Relaxed structures: Ba2CoGa

In Ba2CoGa, every Ga atom was replaced by Al, Si, In or Sn. Each began in the structure of Ba2CoGa, and the atoms and the lattice relaxed within its symmetry.

Ba2CoGa (R3m), relaxed in LDA (VASP):
{"group": "R3m", "cell": {"a": 4.177, "c": 24.875}, "sites": [["Ba", "3a", 0, 0, 0.0024], ["Ba", "3a", 0, 0, 0.8315], ["Co", "3a", 0, 0, 0.5842], ["Ga", "3a", 0, 0, 0.2502]]}

Ba2CoGa (R3m), relaxed in BEEF-vdW (VASP):
{"group": "R3m", "cell": {"a": 4.366, "c": 26.119}, "sites": [["Ba", "3a", 0, 0, 0.0009], ["Ba", "3a", 0, 0, 0.8331], ["Co", "3a", 0, 0, 0.584], ["Ga", "3a", 0, 0, 0.2503]]}

Ba2CoGa (R3m), relaxed in vdW-DF-cx (SIESTA):
{"group": "R3m", "cell": {"a": 4.213, "c": 24.768}, "sites": [["Ba", "3a", 0, 0, 0.0045], ["Ba", "3a", 0, 0, 0.83], ["Co", "3a", 0, 0, 0.5835], ["Ga", "3a", 0, 0, 0.2504]]}

Ba2CoAl (R3m), relaxed in r2SCAN (our DFT code):
{"group": "R3m", "cell": {"a": 4.29, "c": 27.217}, "sites": [["Al", "3a", 0, 0, 0.2504], ["Ba", "3a", 0, 0, 0.0009], ["Ba", "3a", 0, 0, 0.8332], ["Co", "3a", 0, 0, 0.584]]}

Ba2CoAl (R3m), relaxed in BEEF-vdW (VASP):
{"group": "R3m", "cell": {"a": 4.336, "c": 26.55}, "sites": [["Al", "3a", 0, 0, 0.7497], ["Ba", "3a", 0, 0, 0.1683], ["Ba", "3a", 0, 0, 0.9977], ["Co", "3a", 0, 0, 0.4159]]}

Ba2CoAl (R3m), relaxed in r2SCAN+rVV10 (our DFT code):
{"group": "R3m", "cell": {"a": 4.258, "c": 26.832}, "sites": [["Al", "3a", 0, 0, 0.7497], ["Ba", "3a", 0, 0, 0.1683], ["Ba", "3a", 0, 0, 0.9977], ["Co", "3a", 0, 0, 0.4159]]}

Ba2CoAl (R3m), relaxed in vdW-DF-cx (SIESTA):
{"group": "R3m", "cell": {"a": 4.208, "c": 25.159}, "sites": [["Al", "3a", 0, 0, 0.2504], ["Ba", "3a", 0, 0, 0.0062], ["Ba", "3a", 0, 0, 0.8283], ["Co", "3a", 0, 0, 0.5835]]}

Ba2CoSi (R3m), relaxed in PBEsol (our DFT code):
{"group": "R3m", "cell": {"a": 4.09, "c": 26.293}, "sites": [["Ba", "3a", 0, 0, 0.0002], ["Ba", "3a", 0, 0, 0.1656], ["Co", "3a", 0, 0, 0.4162], ["Si", "3a", 0, 0, 0.7496]]}

Ba2CoSi (R3m), relaxed in BEEF-vdW (VASP):
{"group": "R3m", "cell": {"a": 4.188, "c": 26.711}, "sites": [["Ba", "3a", 0, 0, 0.0004], ["Ba", "3a", 0, 0, 0.1655], ["Co", "3a", 0, 0, 0.4161], ["Si", "3a", 0, 0, 0.7496]]}

Ba2CoSi (R3m), relaxed in r2SCAN+rVV10 (our DFT code):
{"group": "R3m", "cell": {"a": 4.103, "c": 26.798}, "sites": [["Ba", "3a", 0, 0, 0.0008], ["Ba", "3a", 0, 0, 0.8334], ["Co", "3a", 0, 0, 0.5839], ["Si", "3a", 0, 0, 0.2504]]}

Ba2CoSi (R3m), relaxed in HSE06 (our DFT code):
{"group": "R3m", "cell": {"a": 4.172, "c": 26.938}, "sites": [["Ba", "3a", 0, 0, 0.8379], ["Ba", "3a", 0, 0, 0.997], ["Co", "3a", 0, 0, 0.583], ["Si", "3a", 0, 0, 0.2505]]}

Ba2CoSi (R3m), relaxed in vdW-DF-cx (SIESTA):
{"group": "R3m", "cell": {"a": 4.073, "c": 25.525}, "sites": [["Ba", "3a", 0, 0, 0.169], ["Ba", "3a", 0, 0, 0.9967], ["Co", "3a", 0, 0, 0.4165], ["Si", "3a", 0, 0, 0.7495]]}

Ba2CoIn (R3m), relaxed in PBEsol (our DFT code):
{"group": "R3m", "cell": {"a": 4.506, "c": 25.437}, "sites": [["Ba", "3a", 0, 0, 0.1676], ["Ba", "3a", 0, 0, 0.9984], ["Co", "3a", 0, 0, 0.4159], ["In", "3a", 0, 0, 0.7497]]}

Ba2CoIn (R3m), relaxed in BEEF-vdW (VASP):
{"group": "R3m", "cell": {"a": 4.635, "c": 26.066}, "sites": [["Ba", "3a", 0, 0, 0.1678], ["Ba", "3a", 0, 0, 0.9982], ["Co", "3a", 0, 0, 0.4159], ["In", "3a", 0, 0, 0.7497]]}

Ba2CoIn (R3m), relaxed in r2SCAN+rVV10 (our DFT code):
{"group": "R3m", "cell": {"a": 4.524, "c": 26.354}, "sites": [["Ba", "3a", 0, 0, 0.1673], ["Ba", "3a", 0, 0, 0.9987], ["Co", "3a", 0, 0, 0.4159], ["In", "3a", 0, 0, 0.7497]]}

Ba2CoIn (R3m), relaxed in HSE06 (our DFT code):
{"group": "R3m", "cell": {"a": 4.552, "c": 26.681}, "sites": [["Ba", "3a", 0, 0, 0.0015], ["Ba", "3a", 0, 0, 0.1673], ["Co", "3a", 0, 0, 0.4131], ["In", "3a", 0, 0, 0.7497]]}

Ba2CoIn (R3m), relaxed in vdW-DF-cx (SIESTA):
{"group": "R3m", "cell": {"a": 4.464, "c": 24.38}, "sites": [["Ba", "3a", 0, 0, 0.0058], ["Ba", "3a", 0, 0, 0.8287], ["Co", "3a", 0, 0, 0.5835], ["In", "3a", 0, 0, 0.2505]]}

Ba2CoSn (R3m), spin-polarized, relaxed in PBEsol (our DFT code):
{"group": "R3m", "cell": {"a": 4.485, "c": 26.312}, "sites": [["Ba", "3a", 0, 0, 0.0008], ["Ba", "3a", 0, 0, 0.1651], ["Co", "3a", 0, 0, 0.4161], ["Sn", "3a", 0, 0, 0.7496]]}

Ba2CoSn (R3m), spin-polarized, relaxed in LDA (VASP) (doubtful):
{"group": "R3m", "cell": {"a": 4.399, "c": 25.815}, "sites": [["Ba", "3a", 0, 0, 0.0011], ["Ba", "3a", 0, 0, 0.8331], ["Co", "3a", 0, 0, 0.5838], ["Sn", "3a", 0, 0, 0.2504]]}

Ba2CoSn (R3m), spin-polarized, relaxed in BEEF-vdW (VASP):
{"group": "R3m", "cell": {"a": 4.631, "c": 26.269}, "sites": [["Ba", "3a", 0, 0, 0.0008], ["Ba", "3a", 0, 0, 0.8333], ["Co", "3a", 0, 0, 0.5841], ["Sn", "3a", 0, 0, 0.2502]]}

Ba2CoSn (R3m), spin-polarized, relaxed in r2SCAN+rVV10 (our DFT code):
{"group": "R3m", "cell": {"a": 4.685, "c": 25.844}, "sites": [["Ba", "3a", 0, 0, 0.1667], ["Ba", "3a", 0, 0, 0.9969], ["Co", "3a", 0, 0, 0.4169], ["Sn", "3a", 0, 0, 0.7511]]}

Ba2CoSn (R3m), spin-polarized, relaxed in HSE06 (our DFT code):
{"group": "R3m", "cell": {"a": 4.806, "c": 26.396}, "sites": [["Ba", "3a", 0, 0, 0.0006], ["Ba", "3a", 0, 0, 0.1628], ["Co", "3a", 0, 0, 0.4176], ["Sn", "3a", 0, 0, 0.7506]]}

Ba2CoSn (R3m), spin-polarized, relaxed in vdW-DF-cx (SIESTA) (doubtful):
{"group": "R3m", "cell": {"a": 4.429, "c": 25.182}, "sites": [["Ba", "3a", 0, 0, 0.1697], ["Ba", "3a", 0, 0, 0.9957], ["Co", "3a", 0, 0, 0.4167], ["Sn", "3a", 0, 0, 0.7495]]}

Ba2CoAl (R3m), held on the lattice of Ba2CoGa, relaxed in r2SCAN (our DFT code):
{"group": "R3m", "cell": {"a": 4.291, "c": 26.795}, "sites": [["Al", "3a", 0, 0, 0.7497], ["Ba", "3a", 0, 0, 0.1678], ["Ba", "3a", 0, 0, 0.9982], ["Co", "3a", 0, 0, 0.416]]}

Ba2CoAl (R3m), held on the lattice of Ba2CoGa, relaxed in PBEsol (our DFT code):
{"group": "R3m", "cell": {"a": 4.243, "c": 25.509}, "sites": [["Al", "3a", 0, 0, 0.7498], ["Ba", "3a", 0, 0, 0.1695], ["Ba", "3a", 0, 0, 0.9966], ["Co", "3a", 0, 0, 0.4157]]}

Ba2CoAl (R3m), held on the lattice of Ba2CoGa, relaxed in BEEF-vdW (VASP):
{"group": "R3m", "cell": {"a": 4.364, "c": 26.124}, "sites": [["Al", "3a", 0, 0, 0.7497], ["Ba", "3a", 0, 0, 0.1687], ["Ba", "3a", 0, 0, 0.9973], ["Co", "3a", 0, 0, 0.4159]]}

Ba2CoAl (R3m), held on the lattice of Ba2CoGa, relaxed in r2SCAN+rVV10 (our DFT code):
{"group": "R3m", "cell": {"a": 4.253, "c": 26.445}, "sites": [["Al", "3a", 0, 0, 0.7497], ["Ba", "3a", 0, 0, 0.1693], ["Ba", "3a", 0, 0, 0.9967], ["Co", "3a", 0, 0, 0.4158]]}

Ba2CoAl (R3m), held on the lattice of Ba2CoGa, relaxed in HSE06 (our DFT code):
{"group": "R3m", "cell": {"a": 4.313, "c": 26.597}, "sites": [["Al", "3a", 0, 0, 0.7496], ["Ba", "3a", 0, 0, 0.167], ["Ba", "3a", 0, 0, 0.9994], ["Co", "3a", 0, 0, 0.4156]]}

Ba2CoAl (R3m), held on the lattice of Ba2CoGa, relaxed in vdW-DF-cx (SIESTA):
{"group": "R3m", "cell": {"a": 4.213, "c": 24.77}, "sites": [["Al", "3a", 0, 0, 0.7496], ["Ba", "3a", 0, 0, 0.1725], ["Ba", "3a", 0, 0, 0.9931], ["Co", "3a", 0, 0, 0.4164]]}
